Relaxed structures: GaN

A uniaxial stress strained GaN along [111]. Positive strain is tensile. The atoms and the rest of the lattice relaxed, so that the only stress is the imposed one.

GaN (F-43m), -1.5% uniaxial strain along [111], relaxed in PBE (VASP):
{"group": "R3m", "cell": {"a": 3.225, "c": 7.762}, "sites": [["Ga", "3a", 0, 0, 0.0009], ["N", "3a", 0, 0, 0.7491]]}

GaN (F-43m), +3% uniaxial strain along [111], relaxed in PBE (VASP):
{"group": "R3m", "cell": {"a": 3.202, "c": 8.116}, "sites": [["Ga", "3a", 0, 0, 0.0013], ["N", "3a", 0, 0, 0.2487]]}

GaN (F-43m), +3% uniaxial strain along [111], other dimensions held, relaxed in PBE (VASP):
{"group": "R3m", "cell": {"a": 3.217, "c": 8.116}, "sites": [["Ga", "3a", 0, 0, 0.9989], ["N", "3a", 0, 0, 0.7511]]}
